Relaxed structures: Ga2AlAs2Sb

Films of Ga2AlAs2Sb with (100) faces were cut to different thicknesses. Each has the bulk's composition, and bare surfaces. Indices refer to the conventional cell of the ordered crystal (Pmn21). The in-plane lattice was held at the bulk's, and all atoms relaxed.

The (100) surface of Ga2AlAs2Sb (Pmn21), 4.1 Å film, relaxed in PBEsol (GPAW):
12
Lattice="12.3875 0 0 0 5.8101 0 0 0 15.0606" pbc="T T F"
Sb 9.295 1.689 6.05
As 1.065 1.673 6.315
As 5.128 1.685 6.328
Al 7.148 2.703 7.248
Ga 11.43 2.716 7.213
Ga 3.089 2.607 7.346
Ga 9.299 5.512 7.715
Ga 0.957 5.621 7.848
Al 5.24 5.608 7.813
As 7.259 4.59 8.732
As 11.322 4.578 8.746
Sb 3.092 4.594 9.011

The (100) surface of Ga2AlAs2Sb (Pmn21), 6.2 Å film, relaxed in PBEsol (GPAW):
18
Lattice="12.3875 0 0 0 5.8101 0 0 0 17.1213" pbc="T T F"
Sb 9.295 1.401 6.16
As 1.02 1.416 6.29
As 5.171 1.429 6.304
Ga 3.088 2.571 6.893
Al 7.131 2.727 6.938
Ga 11.444 2.736 6.909
Ga 9.29 0.181 8.561
Ga 0.934 0.344 8.561
Al 5.272 0.364 8.561
Sb 3.1 4.606 8.561
As 7.206 4.581 8.561
As 11.368 4.578 8.561
Ga 3.088 2.571 10.228
Al 7.131 2.727 10.183
Ga 11.444 2.736 10.212
As 1.02 1.416 10.831
As 5.171 1.429 10.817
Sb 9.295 1.401 10.961

The (100) surface of Ga2AlAs2Sb (Pmn21), 8.2 Å film, relaxed in PBEsol (GPAW):
24
Lattice="12.3875 0 0 0 5.8101 0 0 0 19.1819" pbc="T T F"
Sb 9.295 1.43 6.101
As 1.031 1.405 6.282
As 5.17 1.423 6.292
Ga 3.092 2.517 6.99
Ga 11.451 2.657 7.014
Al 7.13 2.649 7.057
Ga 9.298 0.043 8.373
Ga 0.943 0.225 8.463
Al 5.257 0.254 8.456
Sb 3.1 4.515 8.644
As 7.2 4.521 8.622
As 11.375 4.506 8.618
Sb 9.288 1.61 10.538
As 1.012 1.601 10.564
As 5.188 1.616 10.56
Ga 11.445 3.13 10.719
Al 7.13 3.159 10.726
Ga 3.09 2.948 10.809
Al 5.257 5.554 12.125
Ga 9.295 5.422 12.192
Ga 0.937 5.562 12.168
As 7.218 4.328 12.89
As 11.356 4.31 12.899
Sb 3.092 4.335 13.081
